Relaxed structures: EuO

In EuO, a fraction x of the Eu atoms was replaced by Ba. Every composition used one cell of 8 atoms with 4 of these sites, and the atoms and the lattice relaxed.

EuO (Fm-3m), spin-polarized, relaxed in PBE:
{"group": "Fm-3m", "cell": {"a": 5.061}, "sites": [["Eu", "4a", 0, 0, 0], ["O", "4b", 0, 0, 0.5]]}

BaEuO2 (P4/mmm), spin-polarized, relaxed in PBE:
{"group": "P4/mmm", "cell": {"a": 3.781, "c": 5.351}, "sites": [["Ba", "1a", 0, 0, 0], ["Eu", "1d", 0.5, 0.5, 0.5], ["O", "1b", 0, 0, 0.5], ["O", "1c", 0.5, 0.5, 0]]}
